Tetragonal Ti4VGa3 from first principles

The starting structure is a calculated one from the Alexandria database (agm005980206).

r2SCAN: meta-GGA DFT (our DFT code), gave the structure
PBEsol: plane-wave DFT (our DFT code), relaxed for itself

Computing times, on virtual CPUs of a shared AMD EPYC server
Method | k-points | One run
r2SCAN (our DFT code) | 9×9×9 | 80 s on 1 CPU
PBEsol (our DFT code) | 9×9×9 | 54 s on 1 CPU
MN15-L (VASP) | 9×9×9 | not given
r2SCAN (our DFT code, second run) | 9×9×9 | 40 s on 1 CPU
HSE06 (our DFT code) | 9×9×9 | 37 s on 12 CPUs
r2SCAN0 (VASP) | 5×5×5 | not given
One run is the wall time to compute the 8-atom cell from scratch, at fixed geometry with those k-points, plus any analysis of its bands, orbitals and charges, which differs between methods.

Formation energy (eV/atom): r2SCAN gives −0.440, PBEsol gives −0.426
Volume per atom (Å³): r2SCAN gives 15.33, PBEsol gives 14.99
Bulk modulus (GPa): r2SCAN gives 136, PBEsol gives 138
Shear modulus (GPa): r2SCAN gives 56, PBEsol gives 53
Debye temperature from elasticity (K): r2SCAN gives 407, PBEsol gives 395
Highest TO phonon at Γ (cm⁻¹): PBEsol gives 297

It has no band gap in r2SCAN. It has none in HSE06 either. The hybrid r2SCAN0 in our DFT code has no result, as its electronic state failed the program's own checks. The machine-learned potential MACE-MPA-0 has no result, as it relaxes the parent to another structure.

At 0 K, PBEsol finds no imaginary vibration at the zone centre.

The crystal is tetragonal (I4/mmm). Its primitive cell in POSCAR format:
Ti4VGa3
1.0
0 -4.3815 0
-4.3815 0 0
2.1908 -2.1908 -6.3875
Ti V Ga
4 1 3
Direct
0.6221 0.8779 0.7558
0.3779 0.1221 0.2442
0.1221 0.3779 0.7558
0.8779 0.6221 0.2442
0 0 0
0.5 0.5 0
0.2423 0.7577 0.5154
0.7577 0.2423 0.4846